Crystal record: CsRbLi2BrCl3 (Cm)

CsRbLi2BrCl3 was modelled from CsRbLi2Br4 (Amm2) by replacing 75% of the Br by Cl in an ordered pattern.

We optimised the atoms and lattice with plane-wave HSE06 in our DFT code, keeping the symmetry. We then ran rSCAN (VASP) on the result. For comparison we relaxed it with r2SCAN (our DFT code) and the machine-learned potential PET-OMat-S.

Computing times, on virtual CPUs of a shared AMD EPYC server
Method | k-points | One run
HSE06 (our DFT code) | 3×6×6 | 1.7 min on 2 CPUs
r2SCAN (our DFT code) | 3×6×6 | 74 s on 1 CPU
rSCAN (VASP) | 3×6×6 | not given
PET-OMat-S | n/a | 1 s on 1 CPU
One run is the wall time to compute the 8-atom cell from scratch, at fixed geometry with those k-points, plus any analysis of its bands, orbitals and charges, which differs between methods.

The formation energy's elemental references include the Br2 molecule.

The crystal is monoclinic (Cm). Its primitive cell in extended XYZ format, in Å:
8
Lattice="7.6339 0 -0.0265 -0.027 2.1027 7.5043 -0.027 -2.1027 7.5043" pbc="T T T"
Li 0.106 0 3.973
Li 3.718 0 7.008
Cl 0.204 0 10.282
Cl 3.78 0 0.768
Cl 1.903 0 5.5
Br 5.631 0 5.332
Rb 3.568 0 10.974
Cs 0.016 0 0.004

Cs has 2 Br at 3.61 and 4 Cl at 3.48 to 3.49 Å; Rb has 2 Br at 3.47 and 5 Cl at 3.38 to 3.43 Å; Li has 1 Br at 2.52 to 2.54 and 3 Cl at 2.36 to 2.45 Å.

Band gap (eV): HSE06 gives 5.75, r2SCAN gives 5.22, rSCAN gives 5.13
Formation energy (eV/atom): HSE06 gives −1.969, r2SCAN gives −2.108, PET-OMat-S gives −1.970
Volume per atom (Å³): HSE06 gives 30.11, r2SCAN gives 29.62, PET-OMat-S gives 30.64
Bulk modulus (GPa): PET-OMat-S gives 16
Harmonic-mean electron mass (m_e): r2SCAN gives 0.445, rSCAN gives 0.444
Shear modulus (GPa): PET-OMat-S gives 9

In HSE06 the gap is direct.

At 0 K, HSE06 finds no imaginary vibration at the zone centre. Its HSE06 energy of mixing from CsRbLi2Br4 and CsRbLi2Cl4 in the Amm2 structure is +9 meV/atom.